Relaxed structures: CdSn2S3

One point defect at a time was put into CdSn2S3: S vacancy (4-fold site); Cd vacancy; Cd interstitial. The perfect cell has 30 atoms. Its lattice was held, and the atoms relaxed.

CdSn2S3 (Imm2), relaxed in r2SCAN+rVV10:
{"group": "Imm2", "cell": {"a": 3.993, "b": 16.994, "c": 4.426}, "sites": [["Cd", "2a", 0, 0, 0.0035], ["S", "2b", 0, 0.5, 0.1202], ["S", "4d", 0, 0.1451, 0.1444], ["Sn", "4d", 0, 0.3447, 0.0371]]}

A neutral S vacancy (4-fold site) in CdSn2S3 (Imm2), 30-atom cell, relaxed in r2SCAN+rVV10:
29
Lattice="-7.9868 0 -4.426 3.9934 0 -8.8521 -5.9901 -8.4968 2.213" pbc="T T T"
S -1.85 0 -11.62
Sn -6.054 -2.625 -11.216
S -4.005 -2.507 -9.546
Sn -7.971 -5.86 -9.079
Sn -3.973 -5.855 -9.141
Cd -4.099 0 -8.943
Cd -0.016 0 -8.816
S -5.931 -6.09 -7.408
S -2.029 -6.102 -7.364
S -9.996 -5.989 -7.333
S -6.137 0 -7.3
S -2.07 0 -7.276
S 2.044 0 -7.191
Sn -5.946 -2.58 -6.787
Sn -2.007 -2.612 -6.769
S -8.019 -2.395 -5.151
S -3.963 -2.356 -5.041
S -0.037 -2.382 -5.045
Sn -7.997 -5.885 -4.556
Sn -4.057 -5.872 -4.577
Cd -7.881 0 -4.367
Cd -3.444 0 -3.988
Cd -0.536 0 -4.014
S -9.953 -6.141 -2.828
S -6.027 -6.114 -2.832
Sn -1.976 -2.642 -2.502
Sn -5.974 -2.637 -2.44
S -3.935 -2.407 -0.769
Sn -3.95 -5.917 -0.148

A neutral S vacancy (4-fold site) in CdSn2S3 (Imm2), 30-atom cell, relaxed in rVV10:
29
Lattice="-8.2554 0 -4.2988 4.1277 0 -8.5977 -6.1915 -8.5369 2.1494" pbc="T T T"
S -1.902 0 -11.212
Sn -6.25 -2.758 -10.988
S -4.128 -2.791 -9.191
Sn -8.214 -5.793 -8.853
Sn -4.093 -5.764 -8.889
Cd -4.318 0 -8.829
Cd -0.05 0 -8.569
S -6.365 0 -7.104
S -2.247 0 -7.126
S -6.108 -6.008 -7.035
S -2.048 -6.001 -7.032
S -10.32 -5.746 -7.042
S 2.204 0 -6.866
Sn -6.164 -2.665 -6.667
Sn -2.102 -2.715 -6.689
S -0.058 -2.569 -4.885
S -8.239 -2.535 -4.883
S -4.111 -2.548 -4.851
Sn -8.293 -5.822 -4.54
Sn -4.186 -5.779 -4.54
Cd -8.111 0 -4.25
Cd -0.574 0 -3.98
Cd -3.534 0 -3.941
S -10.302 -5.989 -2.701
S -6.249 -5.968 -2.736
Sn -2.029 -2.773 -2.44
Sn -6.15 -2.743 -2.405
S -4.044 -2.529 -0.587
Sn -4.101 -5.872 -0.218

A neutral Cd vacancy in CdSn2S3 (Imm2), 30-atom cell, relaxed in r2SCAN+rVV10:
29
Lattice="-7.9868 0 -4.426 3.9934 0 -8.8521 -5.9901 -8.4968 2.213" pbc="T T T"
Sn -5.973 -2.615 -11.263
S -1.656 0 -11.31
S -3.934 -2.513 -9.427
S 0.028 -2.621 -9.333
Sn -7.955 -5.902 -8.984
Sn -3.994 -5.828 -8.961
Cd -0.078 0 -8.973
Cd -4.083 0 -8.803
S -9.924 -5.984 -7.214
S -2.008 -5.439 -7.242
S -6.124 0 -7.19
S -2.018 0 -7.177
S -5.962 -5.876 -7.12
Sn -6.046 -2.665 -6.86
Sn -2 -2.691 -6.894
S 1.743 0 -6.942
S -4.003 -2.532 -5.184
S -0.088 -2.667 -5.131
S -7.999 -3.058 -5.029
Sn -7.99 -5.806 -4.68
Cd 0.048 0 -4.733
Sn -3.976 -5.882 -4.624
Cd -3.894 0 -4.439
S -9.993 -5.964 -2.971
S -6.079 -5.83 -2.918
S -1.843 0 -2.8
Sn -1.997 -2.669 -2.322
Sn -5.959 -2.595 -2.345
Sn -4.049 -5.832 -0.221

A neutral Cd vacancy in CdSn2S3 (Imm2), 30-atom cell, relaxed in rVV10:
29
Lattice="-8.2554 0 -4.2988 4.1277 0 -8.5977 -6.1915 -8.5369 2.1494" pbc="T T T"
Sn -6.172 -2.686 -11.026
S -1.711 0 -10.972
S -4.104 -2.603 -9.157
Sn -8.262 -5.853 -8.869
Sn -4.092 -5.833 -8.78
Cd -0.156 0 -8.746
Cd -4.159 0 -8.595
S -10.295 -5.933 -7.008
S -6.185 -5.786 -6.948
S -2.067 -5.637 -6.949
S -6.222 0 -6.94
S -2.125 0 -6.876
S 1.694 0 -6.763
Sn -2.049 -2.786 -6.686
Sn -6.246 -2.723 -6.674
S -4.148 -2.673 -4.891
S -8.258 -2.9 -4.8
S -0.028 -2.795 -4.849
Sn -4.108 -5.851 -4.578
Cd 0.093 0 -4.553
Sn -8.24 -5.751 -4.536
Cd -4.041 0 -4.402
S -1.927 0 -2.774
S -10.339 -5.864 -2.742
S -6.219 -5.742 -2.699
Sn -6.198 -2.684 -2.421
Sn -2.028 -2.704 -2.331
S -4.121 -2.751 -0.5
Sn -4.182 -5.814 -0.226

A neutral Cd interstitial in CdSn2S3 (Imm2), 30-atom cell, relaxed in r2SCAN+rVV10:
31
Lattice="-7.9868 0 -4.426 3.9934 0 -8.8521 -5.9901 -8.4968 2.213" pbc="T T T"
S -1.932 -0.066 -11.474
Sn -5.976 -2.671 -11.289
Cd -9.981 -8.479 -10.904
Cd -7.945 -5.915 -10.145
S -3.989 -2.576 -9.537
Sn -4.061 -5.873 -8.97
Cd -3.986 -0.119 -8.993
Cd -0.047 -0.098 -8.897
Sn -7.969 -4.761 -7.726
S -2.035 -6.096 -7.3
S -2.04 -0.064 -7.212
S -6.012 -0.01 -7.25
S 1.968 -0.046 -7.084
S -10.174 -6.12 -7.009
S -5.745 -6.121 -6.987
Sn -2.026 -2.69 -6.889
Sn -6.007 -2.56 -6.739
S -0.04 -2.388 -5.207
S -3.979 -2.555 -5.051
S -7.97 -2.375 -4.985
Sn -7.935 -5.94 -4.656
Sn -3.962 -5.856 -4.632
Cd -4.003 -0.094 -4.439
S -10.028 -6.148 -3.023
S -6.014 -6.017 -2.903
Sn -5.975 -2.682 -2.44
Cd -5.992 -8.471 -2.307
Sn -1.963 -2.557 -2.316
S -7.987 -8.473 -0.586
S -3.97 -2.552 -0.622
Sn -3.973 -5.864 -0.475

A neutral Cd interstitial in CdSn2S3 (Imm2), 30-atom cell, relaxed in rVV10:
31
Lattice="-8.2554 0 -4.2988 4.1277 0 -8.5977 -6.1915 -8.5369 2.1494" pbc="T T T"
S -1.987 -0.107 -11.135
Sn -6.19 -2.732 -11.036
Cd -8.276 -6.077 -9.871
S -4.164 -2.67 -9.159
Sn -4.194 -5.818 -8.898
Cd -4.144 -0.101 -8.771
Cd -0.101 -0.077 -8.747
Sn -8.218 -4.721 -7.544
S -2.192 -6.001 -7.032
S -2.126 -0.068 -6.988
S -6.168 -0.003 -6.886
S 2.017 -0.045 -6.88
S -10.513 -6.078 -6.8
S -5.94 -6.085 -6.834
Sn -2.068 -2.767 -6.752
Sn -6.137 -2.613 -6.549
Cd -2.12 -8.515 -6.404
S -0.025 -2.415 -5.033
S -4.075 -2.673 -4.8
S -8.222 -2.473 -4.752
Sn -4.106 -5.836 -4.616
Sn -8.177 -5.938 -4.522
Cd -4.092 -0.082 -4.394
S -10.266 -6.026 -2.805
S -6.198 -5.981 -2.687
Sn -6.247 -2.773 -2.427
Sn -2.083 -2.616 -2.286
Cd -6.134 -8.505 -2.186
S -8.255 -8.534 -0.527
Sn -4.074 -5.797 -0.49
S -4.123 -2.661 -0.537
